Computed properties of Hf2ZrTiS4Se4 (C2/m)

Hf2ZrTiS4Se4 was built from HfZrS2Se2 (P2/m; itself made from HfSe2 by substitution) by replacing 50% of the Zr by Ti in an ordered pattern.

Our DFT code relaxed the cell in r2SCAN+D3(BJ), with our DFT code's soft PAW datasets, plane waves to 500 eV, Gaussian smearing of 0.1 eV. A copy was also relaxed with the hybrid HSE06+D3(BJ) (our DFT code).

Computing times, on virtual CPUs of a shared AMD EPYC server
Method | k-points | One run
r2SCAN+D3(BJ) (our DFT code) | 5×5×5 | 2.6 min on 1 CPU
r2SCAN+D3(BJ) (VASP) | 5×5×5 | not given
MS1 (VASP) | 5×5×5 | not given
r2SCAN+rVV10 (VASP) | 5×5×5 | not given
CAM-B3LYP (our DFT code) | 3×3×3 | 1.9 min on 2 CPUs
HSE06+D3(BJ) (our DFT code) | 3×3×3 | 94 s on 2 CPUs
One run is the wall time to compute the 12-atom cell from scratch, at fixed geometry with those k-points, plus any analysis of its bands, orbitals and charges, which differs between methods. Semilocal runs correct the energies, forces and stresses of HSE06+D3(BJ) (our DFT code) for a coarse k-mesh, and a single run's time leaves them out.

The formation energy's elemental references include the S8 molecule. HSE06+D3(BJ) (our DFT code): In tests on layered crystals, this functional made a layer's own lattice about 1% too small, and put the layers about 3% too close. The HSE06+D3(BJ) k-mesh is coarse, which can put its gap about 0.05 eV off.

The crystal is monoclinic (C2/m). Its primitive cell in POSCAR format:
Hf2ZrTiS4Se4
1.0
-6.0272 3.648 0.0636
6.0272 3.648 -0.0636
0.0676 -3.648 -6.3168
S Se Ti Zr Hf
4 4 1 1 2
Direct
0.5477 0.7834 0.3311
0.0449 0.2734 0.3183
0.4523 0.2166 0.6689
0.9551 0.7266 0.6817
0.0264 0.2885 0.8324
0.5439 0.8061 0.8324
0.4561 0.1939 0.1676
0.9736 0.7115 0.1676
0 0 0
0.5 0.5 0
0 0 0.5
0.5 0.5 0.5

Property | Method and value
Band gap (eV) | r2SCAN+D3(BJ) gives 0.46, HSE06+D3(BJ) gives 0.69
Formation energy (eV/atom) | r2SCAN+D3(BJ) gives −1.643, HSE06+D3(BJ) gives −1.625
Volume per atom (Å³) | r2SCAN+D3(BJ) gives 23.15, HSE06+D3(BJ) gives 21.75

In r2SCAN+D3(BJ) the gap is direct in this ordered cell; the valence edge is mainly Se p and S p; the conduction edge is mainly Ti d and Hf d. CAM-B3LYP typically makes a semiconductor's gap 2.5 eV too wide. The hybrid CAM-B3LYP in our DFT code disagrees on the band gap, giving 3.39 eV. Local-orbital LDA in the program GPAW disagrees on the band gap, giving 0.04 eV.

At 0 K, r2SCAN+D3(BJ) finds no imaginary vibration at the zone centre, though rVV10 in our DFT code finds it unstable, with imaginary vibration at the zone centre (down to 83i cm⁻¹).